Relaxed structures: SnSSe

In strained SnSSe, one Se atom in 8 was replaced by As or Sb. All runs used one cell of 24 atoms, in which the atoms and the lattice normal to the strained plane relaxed.

SnSSe (P63mc), under +1.6% of biaxial strain in the (0001) plane (on the ordered crystal's own axes), relaxed in PBE+D3(BJ) (Quantum ESPRESSO):
{"group": "P6_3mc", "cell": {"a": 3.814, "c": 11.543}, "sites": [["S", "2b", "1/3", "2/3", 0.2458], ["Se", "2a", 0, 0, 0.0085], ["Sn", "2b", "1/3", "2/3", 0.8707]]}

As substituting for Se in SnSSe (P63mc), under +1.6% of biaxial strain in the (0001) plane (on the ordered crystal's own axes), 1 in 8, spin-polarized, relaxed in PBE+D3(BJ) (Quantum ESPRESSO):
{"group": "P3m1", "cell": {"a": 7.627, "c": 11.176}, "sites": [["As", "1a", 0, 0, 0.0209], ["S", "1b", "1/3", "2/3", 0.2391], ["S", "1c", "2/3", "1/3", 0.7518], ["S", "3d", 0.1673, 0.3345, 0.7444], ["S", "3d", 0.3264, 0.1632, 0.2339], ["Se", "1a", 0, 0, 0.5088], ["Se", "3d", 0.0059, 0.503, 0.0178], ["Se", "3d", 0.5015, 0.0031, 0.5077], ["Sn", "1b", "1/3", "2/3", 0.8702], ["Sn", "1c", "2/3", "1/3", 0.3618], ["Sn", "3d", 0.1666, 0.3333, 0.3665], ["Sn", "3d", 0.3322, 0.1661, 0.8789]]}

Sb substituting for Se in SnSSe (P63mc), under +1.6% of biaxial strain in the (0001) plane (on the ordered crystal's own axes), 1 in 8, relaxed in PBE+D3(BJ) (Quantum ESPRESSO):
{"group": "P3m1", "cell": {"a": 7.627, "c": 11.395}, "sites": [["S", "1b", "1/3", "2/3", 0.2399], ["S", "1c", "2/3", "1/3", 0.7446], ["S", "3d", 0.1677, 0.3354, 0.7422], ["S", "3d", 0.3191, 0.1595, 0.2289], ["Sb", "1a", 0, 0, 0.0812], ["Se", "1a", 0, 0, 0.5046], ["Se", "3d", 0.004, 0.502, 0.5073], ["Se", "3d", 0.009, 0.5045, 0.015], ["Sn", "1b", "1/3", "2/3", 0.8693], ["Sn", "1c", "2/3", "1/3", 0.3733], ["Sn", "3d", 0.1677, 0.3354, 0.3665], ["Sn", "3d", 0.338, 0.169, 0.869]]}
